Relaxed structures: VW2Si6

Films of VW2Si6 with (001) faces were cut to different thicknesses. Each has the bulk's composition, and bare surfaces. Indices refer to the conventional cell of the ordered crystal (Fmmm). On the tetragonal axes of the simpler crystal in which V and W aren't told apart, (001) is of the type {110}. The in-plane lattice was held at the bulk's, and all atoms relaxed.

The (001) surface of VW2Si6 (Fmmm), 6.8 Å film, relaxed in PBE (GPAW):
9
Lattice="4.5387 -0.0004 0 -2.2683 3.9312 0 0 0 17.5288" pbc="T T F"
Si 2.223 1.337 6.452
Si 0.047 2.594 6.452
W 0 0 6.64
Si 3.406 0.654 8.764
V 1.135 1.965 8.764
Si -1.136 3.277 8.764
W 0 0 10.889
Si 2.223 1.337 11.076
Si 0.047 2.594 11.076

The (001) surface of VW2Si6 (Fmmm), 13.6 Å film, relaxed in PBE (GPAW):
18
Lattice="4.5387 -0.0004 0 -2.2683 3.9312 0 0 0 24.3197" pbc="T T F"
Si 2.223 1.337 6.458
Si 0.047 2.594 6.458
W 0 0 6.626
Si 3.397 0.659 8.746
Si -1.127 3.272 8.746
V 1.135 1.965 8.763
W 0 0 11.032
Si 2.265 1.313 10.995
Si 0.005 2.618 10.995
Si 3.409 0.652 13.324
W 1.135 1.965 13.288
Si -1.138 3.279 13.324
V 0 0 15.557
Si 2.276 1.306 15.574
Si -0.006 2.625 15.574
W 1.135 1.965 17.694
Si 3.451 0.628 17.861
Si -1.18 3.303 17.861

The (001) surface of VW2Si6 (Fmmm), 20.4 Å film, relaxed in PBE (GPAW):
27
Lattice="4.5387 -0.0004 0 -2.2683 3.9312 0 0 0 31.1106" pbc="T T F"
Si 2.222 1.337 6.453
Si 0.048 2.593 6.453
W 0 0 6.619
Si 3.4 0.657 8.742
Si -1.129 3.273 8.742
V 1.135 1.965 8.761
W 0 0 11.02
Si 2.262 1.314 10.993
Si 0.008 2.616 10.993
Si 3.416 0.648 13.321
W 1.135 1.965 13.278
Si -1.145 3.283 13.321
V 0 0 15.555
Si 2.268 1.311 15.555
Si 0.002 2.62 15.555
Si 3.416 0.648 17.79
W 1.135 1.965 17.832
Si -1.145 3.283 17.79
W 0 0 20.091
Si 2.262 1.314 20.117
Si 0.008 2.616 20.117
V 1.135 1.965 22.35
Si 3.4 0.657 22.369
Si -1.129 3.273 22.369
W 0 0 24.492
Si 2.222 1.337 24.658
Si 0.048 2.593 24.658
